Relaxed structures: In6NPSb4

One point defect at a time was put into In6NPSb4: In vacancy (next to 2 P and 2 Sb); In vacancy (next to 1 N); In vacancy (next to 2 N). The perfect cell has 24 atoms. Its lattice was held, and the atoms relaxed.

A neutral In vacancy (next to 2 P and 2 Sb) in In6NPSb4 (Pmm2), 24-atom cell, relaxed in r2SCAN:
{"group": "Amm2", "cell": {"a": 13.245, "b": 8.732, "c": 12.228}, "sites": [["In", "2a", 0, 0, 0.4822], ["In", "4c", 0.3611, 0, 0.0227], ["In", "4c", 0.366, 0, 0.517], ["In", "4e", 0.5, 0.2493, 0.7065], ["In", "8f", 0.1497, 0.2419, 0.2658], ["N", "2b", 0.5, 0, 0.1212], ["N", "2b", 0.5, 0, 0.6211], ["P", "4d", 0, 0.2357, 0.8938], ["Sb", "4c", 0.154, 0, 0.1063], ["Sb", "4c", 0.173, 0, 0.6251], ["Sb", "8f", 0.3434, 0.2495, 0.8688]]}

A neutral In vacancy (next to 2 P and 2 Sb) in In6NPSb4 (Pmm2), 24-atom cell, relaxed in PBEsol:
{"group": "Amm2", "cell": {"a": 13.159, "b": 8.63, "c": 12.235}, "sites": [["In", "2a", 0, 0, 0.4837], ["In", "4c", 0.3591, 0, 0.0222], ["In", "4c", 0.3654, 0, 0.5185], ["In", "4e", 0.5, 0.2496, 0.7058], ["In", "8f", 0.1476, 0.2361, 0.2661], ["N", "2b", 0.5, 0, 0.1202], ["N", "2b", 0.5, 0, 0.6224], ["P", "4d", 0, 0.2303, 0.8982], ["Sb", "4c", 0.1422, 0, 0.0989], ["Sb", "4c", 0.1727, 0, 0.6277], ["Sb", "8f", 0.3422, 0.2495, 0.3681]]}

A neutral In vacancy (next to 1 N) in In6NPSb4 (Pmm2), 24-atom cell, relaxed in r2SCAN:
23
Lattice="-4.366 0 -6.1138 4.366 0 -6.1138 0 -13.2452 0" pbc="T T T"
In 0.124 -6.766 -11.76
In 2.183 -13.078 -9.052
In -2.183 -0.028 -8.993
Sb 0.316 -8.734 -7.782
P -0.005 -13.215 -7.597
Sb 0.016 -4.634 -7.632
In -0.018 -2.143 -6.267
In -4.266 -11.046 -6.19
In -0.1 -11.046 -6.19
In -0.124 -6.766 -5.646
N -2.183 -6.4 -4.885
N 2.183 -6.71 -4.57
Sb 2.183 -10.981 -4.527
Sb 2.183 -2.363 -4.522
Sb -2.183 -2.268 -4.462
Sb -2.183 -10.56 -4.268
In -2.183 -4.979 -3.335
In 2.183 -4.963 -3.308
In 2.183 -8.417 -3.225
Sb -0.316 -8.734 -1.669
P 0.005 -13.215 -1.483
Sb -0.016 -4.634 -1.519
In 0.018 -2.143 -0.153

A neutral In vacancy (next to 1 N) in In6NPSb4 (Pmm2), 24-atom cell, relaxed in PBEsol:
23
Lattice="-4.3148 0 -6.1174 4.3148 0 -6.1174 0 -13.1587 0" pbc="T T T"
In 0.081 -6.76 -11.77
In 2.157 -12.952 -9.036
In -2.157 -0.036 -8.987
Sb 0.402 -8.68 -7.874
P -0.009 -13.108 -7.573
Sb 0.02 -4.623 -7.635
In -0.03 -2.13 -6.266
In -4.199 -10.916 -6.196
In -0.116 -10.916 -6.196
In -0.081 -6.76 -5.652
N -2.157 -6.388 -4.929
N 2.157 -6.696 -4.592
Sb 2.157 -10.915 -4.52
Sb 2.157 -2.364 -4.512
Sb -2.157 -2.255 -4.421
Sb -2.157 -10.391 -4.191
In -2.157 -4.992 -3.359
In 2.157 -4.956 -3.315
In 2.157 -8.378 -3.2
Sb -0.402 -8.68 -1.757
P 0.009 -13.108 -1.455
Sb -0.02 -4.623 -1.517
In 0.03 -2.13 -0.149

A neutral In vacancy (next to 2 N) in In6NPSb4 (Pmm2), 24-atom cell, relaxed in r2SCAN:
{"group": "Amm2", "cell": {"a": 13.245, "b": 8.732, "c": 12.228}, "sites": [["In", "2b", 0.5, 0, 0.4635], ["In", "4c", 0.1636, 0, 0.5311], ["In", "4c", 0.1692, 0, 0.9959], ["In", "4d", 0, 0.2399, 0.2425], ["In", "8f", 0.3742, 0.231, 0.2698], ["N", "4e", 0.5, 0.2097, 0.3736], ["P", "2a", 0, 0, 0.1151], ["P", "2a", 0, 0, 0.6398], ["Sb", "4c", 0.3517, 0, 0.6364], ["Sb", "4c", 0.3866, 0, 0.1001], ["Sb", "8f", 0.1787, 0.2318, 0.3723]]}

A neutral In vacancy (next to 2 N) in In6NPSb4 (Pmm2), 24-atom cell, relaxed in PBEsol:
{"group": "Amm2", "cell": {"a": 13.159, "b": 8.63, "c": 12.235}, "sites": [["In", "2b", 0.5, 0, 0.4629], ["In", "4c", 0.164, 0, 0.5316], ["In", "4c", 0.1705, 0, 0.9984], ["In", "4d", 0, 0.2393, 0.2427], ["In", "8f", 0.3742, 0.2288, 0.2696], ["N", "4e", 0.5, 0.2136, 0.3752], ["P", "2a", 0, 0, 0.1146], ["P", "2a", 0, 0, 0.6396], ["Sb", "4c", 0.3528, 0, 0.6361], ["Sb", "4c", 0.3862, 0, 0.0977], ["Sb", "8f", 0.1791, 0.2316, 0.3718]]}
